Crystal record: Cs3La2ScS6 (Cm)

This crystal was modelled from CsScS2 (R3m) by replacing 66.7% of the Sc by La in an ordered pattern.

The DFT code relaxed the cell in r2SCAN, with the DFT code's soft PAW datasets, plane waves to 500 eV, Gaussian smearing of 0.02 eV. A copy was also relaxed with the hybrid HSE06 and PBEsol.

Computing times, on virtual CPUs of a shared AMD EPYC server
Method | k-points | One run
r2SCAN | 4×4×3 | 98 s on 1 CPU
PBEsol | 4×4×3 | 64 s on 1 CPU
HSE06 | 3×3×2 | 1.9 min on 1 CPU
One run is the wall time to compute the 12-atom cell from scratch, at fixed geometry with those k-points, plus any analysis of its bands, orbitals and charges, which differs between methods. Semilocal runs correct the energies, forces and stresses of HSE06 for a coarse k-mesh, and a single run's time leaves them out.

The formation energy's elemental references include the S8 molecule. The HSE06 k-mesh is coarse, which can put its gap about 0.05 eV off.

The crystal is monoclinic (Cm). Its primitive cell in fractional coordinates:
a, b, c = 7.226, 7.228, 8.468 Å; α, β, γ = 73.38°, 81.77°, 59.99°
S 0 0.5383 0.3117
S 0.3105 0.92 0.3119
S 0.6895 0.2305 0.3119
S 0.3071 0.1081 0.6762
S 0.6929 0.4152 0.6762
S 0 0.8001 0.6757
La 0.3333 0.5014 0.4962
La 0.6667 0.8347 0.4962
Sc 0 0.1695 0.4924
Cs 0 0.9961 0.0008
Cs 0.3362 0.3333 0.0003
Cs 0.6638 0.6695 0.0003

Property | Method and value
Band gap (eV) | r2SCAN gives 2.72, HSE06 gives 3.28, PBEsol gives 2.25
Formation energy (eV/atom) | r2SCAN gives −2.093, HSE06 gives −1.979, PBEsol gives −1.834
Volume per atom (Å³) | r2SCAN gives 30.58, HSE06 gives 30.47, PBEsol gives 29.28
Mean static permittivity | r2SCAN gives 13.7, PBEsol gives 14.6
Bulk modulus (GPa) | HSE06 gives 40, PBEsol gives 42
Mean electronic permittivity | r2SCAN gives 4.69, PBEsol gives 5.34

In r2SCAN the gap is indirect; the valence edge is mainly S p; the conduction edge is mainly La d and Sc d.

At 0 K, r2SCAN finds no imaginary vibration at the zone centre. Its r2SCAN energy of mixing from CsScS2 and CsLaS2 in the R3m structure is +22 meV/atom.